La3Ni4In2 (C2/m)

La3Ni4In2 was built from La3Ni4Ga2 (C2/m) by replacing Ga by In.

VASP relaxed the cell in PBEsol, with PBE PAW potentials (Ni, In_d, La), a 450 eV cutoff, Gaussian smearing of 0.1 eV. A copy was also relaxed with the machine-learned potential PET-OMat-S.

Computing times, on virtual CPUs of a shared Intel Xeon server
Method | k-points | One run
PBEsol (VASP) | 8×8×4 | 3.2 min on 8 CPUs
r2SCAN (VASP) | 8×8×4 | 15 min on 8 CPUs
PET-OMat-S | n/a | under 1 s on 1 CPU
One run is the wall time to compute the 9-atom cell from scratch, at fixed geometry with those k-points, plus any analysis of its bands, orbitals and charges, which differs between methods.

The properties listed below are for a state with no moment on Ni. The density of states is a broadened average over interpolated bands, and can be 20% or more from the value at the Fermi level itself. The k-mesh alone can make changes of about 3% in the density of states, so its trend here is hardly resolved. A review of the runs doubts the density of states, as the average over energy may be far from the value at the Fermi level itself, and can even change the other way.

data_La3Ni4In2
_symmetry_space_group_name_H-M 'C2/m'
_symmetry_Int_Tables_number 12
_cell_length_a 10.043
_cell_length_b 4.385
_cell_length_c 8.488
_cell_angle_alpha 90
_cell_angle_beta 95.69
_cell_angle_gamma 90
loop_
_atom_site_label
_atom_site_fract_x
_atom_site_fract_y
_atom_site_fract_z
Ni1 0.0762 0 0.6251
Ni2 0.74 0 0.0842
In1 0.3264 0 0.2172
La1 0 0 0
La2 0.3704 0 0.6168

Property | PBEsol | PET-OMat-S
Formation energy (eV/atom) | −0.388 | −0.390
Volume per atom (Å³) | 20.66 | 21.56
Bulk modulus (GPa) | n/a | 72
Density of states within 0.4 eV of E_F (states/eV per atom) | 0.79 | n/a

It has no band gap in PBEsol, and the states at the Fermi level are mainly Ni d and La d.

At 0 K, PET-OMat-S finds no imaginary vibration in a supercell of 72 atoms.